Relaxed structures: MgZn5O6

One point defect at a time was put into MgZn5O6: Zn vacancy (site 4 of 5); H interstitial. The perfect cell has 24 atoms. Its lattice was held, and the atoms relaxed.

A neutral Zn vacancy (site 4 of 5) in MgZn5O6 (Cm), 24-atom cell, spin-polarized, relaxed in PBE (Quantum ESPRESSO):
23
Lattice="0.0001 -3.2881 5.2717 -0.0001 -3.2881 -5.2717 8.5174 1.6441 0.0001" pbc="T T T"
O 6.649 -1.638 -3.258
O 3.792 -3.292 -3.128
Zn 1.907 -3.292 -2.673
Zn 4.73 -1.646 -2.661
Mg 7.554 -3.289 -2.626
O 4.815 -4.787 -0.694
O 4.813 -1.788 -0.703
O 1.87 -3.284 -0.63
O 7.591 -3.277 -0.615
O 7.554 -0.008 -0.626
Zn 0.975 -4.934 0.022
Zn 6.622 -4.932 0.014
Zn 3.767 -3.286 -0.023
Zn 0.953 -1.641 0.017
Zn 6.607 -1.642 0.025
O 0.944 -4.929 2.018
O 3.79 -3.288 1.981
O 6.644 -1.651 2.021
O 0.93 -1.647 2.015
Mg 7.57 -3.287 2.637
Zn 4.727 -1.647 2.624
Zn 1.921 -3.285 2.659
O 1.697 -3.289 4.588

A neutral H interstitial in MgZn5O6 (Cm), 24-atom cell, relaxed in PBE (Quantum ESPRESSO):
25
Lattice="0.0001 -3.2881 5.2717 -0.0001 -3.2881 -5.2717 8.5174 1.6441 0.0001" pbc="T T T"
O 6.864 -1.521 -3.383
H 5.892 -1.357 -3.335
O 3.833 -3.285 -3.195
Mg 7.632 -3.227 -2.658
Zn 1.895 -3.281 -2.622
Zn 4.153 -1.65 -2.236
O 7.68 -3.172 -0.689
O 7.687 0.027 -0.678
O 4.864 -4.89 -0.578
O 2.012 -3.231 -0.621
O 4.793 -1.601 -0.432
Zn 6.8 -4.864 -0.21
Zn 1.053 -4.863 0.008
Zn 1.07 -1.591 -0.011
Zn 6.725 -1.573 0.032
Zn 3.87 -3.315 0.108
Zn 3.862 0.11 0.096
O 1.05 -4.87 2.007
O 0.964 -1.592 1.985
O 6.725 -1.574 2.045
O 3.878 -3.269 2.093
Zn 1.927 -3.183 2.649
Mg 7.723 -3.156 2.628
Zn 4.825 -1.614 2.682
O 1.991 -3.221 4.65
